Relaxed structures: Ba2NH

In Ba2NH, every Ba atom was replaced by Ca or Sr. Each began in the structure of Ba2NH, and the atoms and the lattice relaxed within its symmetry.

Ba2NH (P-3m1), relaxed in vdW-DF-cx (SIESTA):
{"group": "P-3m1", "cell": {"a": 3.893, "c": 6.837}, "sites": [["Ba", "2d", "1/3", "2/3", 0.224], ["H", "1b", 0, 0, 0.5], ["N", "1a", 0, 0, 0]]}

Ca2NH (P-3m1), relaxed in r2SCAN (VASP):
{"group": "P-3m1", "cell": {"a": 3.5, "c": 6.153}, "sites": [["Ca", "2d", "1/3", "2/3", 0.2079], ["H", "1b", 0, 0, 0.5], ["N", "1a", 0, 0, 0]]}

Ca2NH (P-3m1), relaxed in vdW-DF-cx (SIESTA):
{"group": "P-3m1", "cell": {"a": 3.477, "c": 6.128}, "sites": [["Ca", "2d", "1/3", "2/3", 0.209], ["H", "1b", 0, 0, 0.5], ["N", "1a", 0, 0, 0]]}

Sr2NH (P-3m1), relaxed in r2SCAN (VASP):
{"group": "P-3m1", "cell": {"a": 3.728, "c": 6.563}, "sites": [["H", "1b", 0, 0, 0.5], ["N", "1a", 0, 0, 0], ["Sr", "2d", "1/3", "2/3", 0.2129]]}

Sr2NH (P-3m1), relaxed in vdW-DF-cx (SIESTA):
{"group": "P-3m1", "cell": {"a": 3.699, "c": 6.516}, "sites": [["H", "1b", 0, 0, 0.5], ["N", "1a", 0, 0, 0], ["Sr", "2d", "1/3", "2/3", 0.2146]]}

Sr2NH (P-3m1), held on the lattice of Ba2NH, relaxed in r2SCAN (VASP):
{"group": "P-3m1", "cell": {"a": 3.913, "c": 6.933}, "sites": [["H", "1b", 0, 0, 0.5], ["N", "1a", 0, 0, 0], ["Sr", "2d", "1/3", "2/3", 0.2006]]}

Sr2NH (P-3m1), held on the lattice of Ba2NH, relaxed in PBEsol (Quantum ESPRESSO):
{"group": "P-3m1", "cell": {"a": 3.876, "c": 6.795}, "sites": [["H", "1b", 0, 0, 0.5], ["N", "1a", 0, 0, 0], ["Sr", "2d", "1/3", "2/3", 0.2027]]}

Sr2NH (P-3m1), held on the lattice of Ba2NH, relaxed in vdW-DF-cx (SIESTA):
{"group": "P-3m1", "cell": {"a": 3.893, "c": 6.837}, "sites": [["H", "1b", 0, 0, 0.5], ["N", "1a", 0, 0, 0], ["Sr", "2d", "1/3", "2/3", 0.203]]}
